Relaxed structures: VGe2

Biaxial strain was applied to VGe2 in the (0001) plane. Positive strain is tensile. The atoms and the rest of the lattice relaxed, so that the only stress is the imposed one.

VGe2 (P6222), relaxed in MS2 (VASP):
{"group": "P6_222", "cell": {"a": 4.758, "c": 6.567}, "sites": [["Ge", "6i", 0.1663, 0.3326, 0], ["V", "3c", 0, 0.5, "2/3"]]}

VGe2 (P6222), -2% biaxial strain in the (0001) plane, relaxed in r2SCAN (VASP):
{"group": "P6_222", "cell": {"a": 4.681, "c": 6.613}, "sites": [["Ge", "6i", 0.1656, 0.3313, 0], ["V", "3c", 0, 0.5, "2/3"]]}

VGe2 (P6222), -2% biaxial strain in the (0001) plane, relaxed in PBEsol (Quantum ESPRESSO):
{"group": "P6_222", "cell": {"a": 4.656, "c": 6.595}, "sites": [["Ge", "6i", 0.166, 0.3321, 0], ["V", "3c", 0, 0.5, "2/3"]]}

VGe2 (P6222), -1% biaxial strain in the (0001) plane, relaxed in r2SCAN (VASP):
{"group": "P6_222", "cell": {"a": 4.729, "c": 6.587}, "sites": [["Ge", "6i", 0.1657, 0.3314, 0], ["V", "3c", 0, 0.5, "2/3"]]}

VGe2 (P6222), -1% biaxial strain in the (0001) plane, relaxed in PBEsol (Quantum ESPRESSO):
{"group": "P6_222", "cell": {"a": 4.703, "c": 6.568}, "sites": [["Ge", "6i", 0.1661, 0.3323, 0], ["V", "3c", 0, 0.5, "2/3"]]}

VGe2 (P6222), +1% biaxial strain in the (0001) plane, relaxed in r2SCAN (VASP):
{"group": "P6_222", "cell": {"a": 4.825, "c": 6.539}, "sites": [["Ge", "6i", 0.1661, 0.3321, 0], ["V", "3c", 0, 0.5, "2/3"]]}

VGe2 (P6222), +1% biaxial strain in the (0001) plane, relaxed in PBEsol (Quantum ESPRESSO):
{"group": "P6_222", "cell": {"a": 4.798, "c": 6.52}, "sites": [["Ge", "6i", 0.1666, 0.3331, 0], ["V", "3c", 0, 0.5, "2/3"]]}

VGe2 (P6222), +2% biaxial strain in the (0001) plane, relaxed in r2SCAN (VASP):
{"group": "P6_222", "cell": {"a": 4.872, "c": 6.516}, "sites": [["Ge", "6i", 0.1663, 0.3327, 0], ["V", "3c", 0, 0.5, "2/3"]]}

VGe2 (P6222), +2% biaxial strain in the (0001) plane, relaxed in PBEsol (Quantum ESPRESSO):
{"group": "P6_222", "cell": {"a": 4.846, "c": 6.496}, "sites": [["Ge", "6i", 0.1669, 0.3338, 0], ["V", "3c", 0, 0.5, "2/3"]]}

VGe2 (P6222), +2% biaxial strain in the (0001) plane, relaxed in MS2 (VASP):
{"group": "P6_222", "cell": {"a": 4.853, "c": 6.519}, "sites": [["Ge", "6i", 0.1668, 0.3335, 0], ["V", "3c", 0, 0.5, "2/3"]]}

VGe2 (P6222), +2% biaxial strain in the (0001) plane, other dimensions held, relaxed in r2SCAN (VASP):
{"group": "P6_222", "cell": {"a": 4.872, "c": 6.563}, "sites": [["Ge", "6i", 0.1663, 0.3325, 0], ["V", "3c", 0, 0.5, "2/3"]]}

VGe2 (P6222), +2% biaxial strain in the (0001) plane, other dimensions held, relaxed in PBEsol (Quantum ESPRESSO):
{"group": "P6_222", "cell": {"a": 4.846, "c": 6.543}, "sites": [["Ge", "6i", 0.1668, 0.3335, 0], ["V", "3c", 0, 0.5, "2/3"]]}
